Cd4Bi2O (I4/mmm)

This crystal was built from Ca4Bi2O (I4/mmm) by replacing Ca by Cd.

Method
The geometry is from r2SCAN (our DFT code, 500 eV cutoff) under symmetry constraints. Values from PBEsol (our DFT code), the machine-learned potential MACE-MPA-0 and r2SCAN+rVV10 (our DFT code) follow a separate relaxation.

Computing times, on virtual CPUs of a shared AMD EPYC server
Method | k-points | One run
r2SCAN (our DFT code) | 8×8×8 | 72 s on 1 CPU
PBEsol (our DFT code) | 8×8×8 | 44 s on 1 CPU
r2SCAN+rVV10 (our DFT code) | 8×8×8 | 58 s on 1 CPU
TASK (VASP) | 8×8×8 | not given
HISS+SOC (our DFT code) | 5×5×5 | 3.8 min on 12 CPUs
HSE06 (VASP) | 5×5×5 | not given
MACE-MPA-0 | n/a | under 1 s on 1 CPU
One run is the wall time to compute the 7-atom cell from scratch, at fixed geometry with those k-points, plus any analysis of its bands, orbitals and charges, which differs between methods.

A machine-learned potential finds that this structure, once disturbed, distorts and gains at least 37 meV per atom. The density of states is a broadened average over interpolated bands, and can be 20% or more from the value at the Fermi level itself.

Structure
{"space_group": "I4/mmm (No. 139)", "abc_angstrom": [4.778, 4.778, 14.623], "angles": [90, 90, 90], "sites": [["O", "2a", 0, 0, 0], ["Cd", "4c", 0, 0.5, 0], ["Cd", "4e", 0, 0, 0.1583], ["Bi", "4e", 0, 0, 0.3571]]}

Stability
At 0 K, r2SCAN finds it unstable, with imaginary vibration at the zone centre (down to 35i cm⁻¹).

Properties
Property | Method and value
Formation energy (eV/atom) | r2SCAN gives −0.199, PBEsol gives −0.133, MACE-MPA-0 gives −0.207, r2SCAN+rVV10 gives −0.210
Volume per atom (Å³) | r2SCAN gives 23.85, PBEsol gives 23.12, MACE-MPA-0 gives 24.15, r2SCAN+rVV10 gives 23.33
Density of states at E_F (states/eV per atom) | r2SCAN gives 0.26, PBEsol gives 0.32, r2SCAN+rVV10 gives 0.26
Highest phonon at Γ (cm⁻¹) | r2SCAN gives 275, PBEsol gives 258, MACE-MPA-0 gives 315

It has no band gap in r2SCAN, and the states at the Fermi level are mainly Bi p and Cd s.